Monoclinic In6Al3GaP10 from first principles

This crystal was derived from In3Al2Sb5 (R3m; itself made from InSb by substitution) by replacing Sb by P, then replacing 25% of the Al by Ga in an ordered pattern.

How was it computed?
VASP relaxed the cell in PBEsol, with PBE PAW potentials (Al, P, Ga_d, In_d), a 450 eV cutoff, Gaussian smearing of 0.02 eV. That geometry also served for the hybrid HSE06 (VASP).

Computing times, on virtual CPUs of a shared Intel Xeon server
Method | k-points | One run
PBEsol (VASP) | 5×3×1 | 5.4 min on 1 CPU
r2SCAN (VASP) | 5×3×1 | 3.7 min on 2 CPUs
PBE0-1/3 (VASP) | 3×2×1 | 5.4 min on 6 CPUs
HSE06 (VASP) | 3×2×1 | 5.3 min on 6 CPUs
One run is the wall time to compute the 20-atom cell from scratch, at fixed geometry with those k-points, plus any analysis of its bands, orbitals and charges, which differs between methods.

The formation energy's elemental references include orthorhombic P.

Where are the atoms?
The crystal is monoclinic (Pm). Its primitive cell in extended XYZ format, in Å:
20
Lattice="4.0451 0 0 0 -6.9859 -0.0049 0 2.3171 -16.487" pbc="T T T"
Ga 2.023 1.154 -13.227
Al 0 -2.335 -13.236
Al 2.023 -5.823 -3.269
Al 0 -2.33 -3.268
In 0 -4.67 -16.481
In 2.023 -1.175 -16.479
In 0 -0.005 -9.963
In 2.023 -3.495 -9.964
In 0 -4.663 -6.513
In 2.023 -1.171 -6.512
P 0 -4.668 -13.936
P 2.023 -1.174 -13.933
P 2.023 1.159 -10.877
P 0 -2.334 -10.883
P 0 -0.008 -7.434
P 2.023 -3.502 -7.436
P 0 -4.66 -3.963
P 2.023 -1.167 -3.961
P 2.023 -5.824 -0.915
P 0 -2.331 -0.915

What does the calculation predict?
Band gap (eV): PBEsol gives 1.02, HSE06 gives 1.92
Formation energy (eV/atom): PBEsol gives −0.304
Volume per atom (Å³): PBEsol gives 23.30
Harmonic-mean electron mass (m_e): PBEsol gives 0.129

In PBEsol the gap is direct in this ordered cell; the valence edge is mainly P p; the conduction edge is mainly P s and Ga s. PBE0-1/3 typically makes a semiconductor's gap 1.1 eV too wide. The hybrid PBE0-1/3 in the program VASP disagrees on the band gap, giving 3.10 eV. r2SCAN in the program VASP disagrees on the formation energy, giving −0.464 eV/atom. The tight-binding model GFN1-xTB has no result, as it failed a test of convergence.